Relaxed structures: Zr3Ir2RhAl3

One point defect at a time was put into Zr3Ir2RhAl3: Al vacancy; Al-on-Zr antisite; C interstitial. The perfect cell has 27 atoms. Its lattice was held, and the atoms relaxed.

Zr3Ir2RhAl3 (P31m), relaxed in r2SCAN:
{"group": "P31m", "cell": {"a": 7.068, "c": 3.593}, "sites": [["Al", "3c", 0, 0.7476, 0.5003], ["Ir", "2b", "1/3", "2/3", 0.4989], ["Rh", "1a", 0, 0, 0.0006], ["Zr", "3c", 0, 0.4107, 0.0003]]}

Zr3Ir2RhAl3 (P31m), relaxed in PBEsol:
{"group": "P31m", "cell": {"a": 7.044, "c": 3.555}, "sites": [["Al", "3c", 0, 0.7459, 0.5002], ["Ir", "2b", "1/3", "2/3", 0.4994], ["Rh", "1a", 0, 0, 0.0005], ["Zr", "3c", 0, 0.409, 0.0001]]}

A neutral Al vacancy in Zr3Ir2RhAl3 (P31m), 27-atom cell, relaxed in r2SCAN:
26
Lattice="3.5339 -6.121 -3.5928 -7.0679 0 -3.5928 3.5339 6.121 -3.5928" pbc="T T T"
Rh -0.022 0.038 -10.637
Al -0.878 -1.581 -8.892
Al 1.808 -0.03 -8.892
Zr -2.101 -3.68 -7.157
Zr 1.461 -2.531 -7.161
Zr -2.876 -0.028 -7.165
Zr 4.238 -0.021 -7.157
Zr 1.462 2.477 -7.165
Zr -2.131 3.691 -7.178
Rh 0.003 -0.005 -7.093
Ir 0.021 -4.115 -5.369
Ir 3.553 -2.076 -5.369
Ir -3.577 -1.965 -5.392
Al -0.915 -1.642 -5.423
Al 1.88 -0.029 -5.423
Al -0.95 1.646 -5.44
Ir -3.571 2.021 -5.403
Ir 3.49 2.116 -5.392
Ir 0.035 4.103 -5.403
Rh -0.011 0.02 -3.801
Zr 1.47 -2.547 -3.617
Zr -2.929 -0.005 -3.633
Zr 1.469 2.534 -3.633
Al -0.838 -1.431 -1.84
Al 1.658 0.01 -1.84
Al -0.851 1.475 -1.832

A neutral Al vacancy in Zr3Ir2RhAl3 (P31m), 27-atom cell, relaxed in PBEsol:
26
Lattice="3.522 -6.1003 -3.5547 -7.0441 0 -3.5547 3.522 6.1003 -3.5547" pbc="T T T"
Rh -0.032 0.055 -10.511
Al -0.893 -1.587 -8.81
Al 1.821 -0.021 -8.81
Zr -2.115 -3.664 -7.077
Zr 1.444 -2.501 -7.096
Zr -2.866 -0.017 -7.1
Rh -0.009 0.015 -7.055
Zr 4.231 0 -7.077
Zr 1.447 2.474 -7.1
Zr -2.113 3.66 -7.1
Al -0.909 -1.629 -5.379
Al 1.865 -0.027 -5.379
Al -0.943 1.634 -5.368
Ir 0.024 -4.094 -5.33
Ir 3.534 -2.068 -5.33
Ir -3.557 -1.967 -5.33
Ir -3.556 2.013 -5.33
Ir 3.482 2.097 -5.33
Ir 0.034 4.086 -5.33
Rh -0.003 0.005 -3.739
Zr 1.469 -2.545 -3.57
Zr -2.9 -0.015 -3.588
Zr 1.463 2.504 -3.588
Al -0.838 -1.444 -1.799
Al 1.67 0.004 -1.799
Al -0.856 1.483 -1.82

A neutral Al-on-Zr antisite in Zr3Ir2RhAl3 (P31m), 27-atom cell, relaxed in r2SCAN:
27
Lattice="3.5339 -6.121 -3.5928 -7.0679 0 -3.5928 3.5339 6.121 -3.5928" pbc="T T T"
Rh 0.056 -0.097 -10.607
Al -0.952 1.65 -9.143
Al -0.991 -1.678 -8.963
Al 1.949 0.019 -8.963
Rh 0.029 -0.05 -7.37
Zr 1.496 -2.591 -7.243
Zr -2.921 -0.001 -7.249
Zr 1.461 2.529 -7.249
Zr -2.08 3.603 -7.238
Zr -1.938 -3.687 -7.112
Zr 4.162 -0.165 -7.112
Ir -3.546 -2.019 -5.474
Al -0.861 1.49 -5.528
Ir -3.517 2.03 -5.512
Ir 3.522 2.062 -5.474
Ir 0.001 4.061 -5.512
Al -0.86 -1.489 -5.427
Al -5.311 0.01 -5.37
Al 1.719 0 -5.427
Al 2.647 4.605 -5.37
Ir 0.175 -3.963 -5.154
Ir 3.344 -2.133 -5.154
Al 2.671 -4.626 -5.142
Zr -2.853 0.1 -3.626
Rh -0.044 0.076 -3.573
Zr 1.34 2.52 -3.626
Al 1.303 -2.256 -3.449

A neutral Al-on-Zr antisite in Zr3Ir2RhAl3 (P31m), 27-atom cell, relaxed in PBEsol:
27
Lattice="3.522 -6.1003 -3.5547 -7.0441 0 -3.5547 3.522 6.1003 -3.5547" pbc="T T T"
Rh 0.056 -0.097 -10.53
Al -0.945 1.637 -9.049
Al -0.97 -1.665 -8.864
Al 1.927 0.007 -8.864
Rh 0.02 -0.034 -7.266
Zr -2.886 0.015 -7.168
Zr 1.431 2.507 -7.168
Zr -2.076 3.596 -7.172
Zr 1.486 -2.574 -7.133
Zr -1.934 -3.687 -7.042
Zr 4.161 -0.169 -7.042
Ir -3.535 -2.013 -5.43
Al -0.873 -1.498 -5.357
Al 1.734 0.007 -5.357
Al -0.869 1.506 -5.443
Ir -3.499 2.026 -5.444
Ir 3.511 2.055 -5.43
Ir -0.005 4.043 -5.444
Al -5.268 0.013 -5.328
Al 2.623 4.568 -5.328
Al 2.646 -4.583 -5.097
Ir 0.129 -3.979 -5.105
Ir 3.381 -2.101 -5.105
Zr -2.851 0.095 -3.579
Zr 1.343 2.516 -3.579
Rh -0.042 0.073 -3.526
Al 1.307 -2.263 -3.445

A neutral C interstitial in Zr3Ir2RhAl3 (P31m), 27-atom cell, relaxed in r2SCAN:
28
Lattice="3.5339 -6.121 -3.5928 -7.0679 0 -3.5928 3.5339 6.121 -3.5928" pbc="T T T"
Al -0.943 -1.532 -8.93
Al 1.754 0.025 -8.93
Al -0.927 1.555 -8.801
Zr -2.307 -3.626 -7.213
Zr 1.361 -2.409 -7.219
Zr 4.25 0.159 -7.213
Rh -3.478 5.974 -7.165
Zr -2.958 -0.061 -7.131
Zr 1.488 2.506 -7.131
Zr -2.12 3.62 -7.087
Rh -0.037 0.012 -7.028
Ir -0.105 -4.06 -5.583
Ir 3.524 -1.964 -5.583
Al -0.991 -1.636 -5.403
Al 1.868 0.015 -5.403
Ir -3.585 -2.033 -5.264
Al -0.969 1.628 -5.333
Ir -3.61 2.029 -5.321
Ir 3.508 2.063 -5.264
Ir 0.003 4.116 -5.321
Rh -0.004 -0.044 -3.758
C 2.577 -4.515 -3.619
Zr 1.485 -2.622 -3.648
Zr -2.95 -0.049 -3.613
Zr 1.474 2.505 -3.613
Al -0.937 1.572 -2.032
Al -0.852 -1.526 -1.841
Al 1.703 -0.051 -1.841

A neutral C interstitial in Zr3Ir2RhAl3 (P31m), 27-atom cell, relaxed in PBEsol:
28
Lattice="3.522 -6.1003 -3.5547 -7.0441 0 -3.5547 3.522 6.1003 -3.5547" pbc="T T T"
Al -0.953 -1.537 -8.837
Al 1.764 0.031 -8.837
Al -0.927 1.554 -8.685
Zr -2.319 -3.614 -7.139
Zr 1.348 -2.386 -7.149
Zr -2.941 -0.072 -7.054
Zr 4.245 0.176 -7.139
Zr 1.488 2.485 -7.054
Rh -3.475 5.968 -7.085
Rh -0.032 0.005 -6.951
Zr -2.121 3.622 -7.007
Ir -0.099 -4.048 -5.538
Ir 3.511 -1.964 -5.538
Al -0.992 -1.644 -5.347
Al 1.876 0.012 -5.346
Al -0.97 1.629 -5.281
Ir -3.598 2.022 -5.265
Ir 0.003 4.101 -5.265
Ir -3.577 -2.031 -5.196
Ir 3.503 2.057 -5.196
Rh -0.002 -0.048 -3.721
C 2.564 -4.492 -3.581
Zr 1.478 -2.611 -3.605
Zr -2.923 -0.052 -3.575
Zr 1.463 2.48 -3.575
Al -0.94 1.576 -2.031
Al -0.856 -1.53 -1.817
Al 1.709 -0.049 -1.817
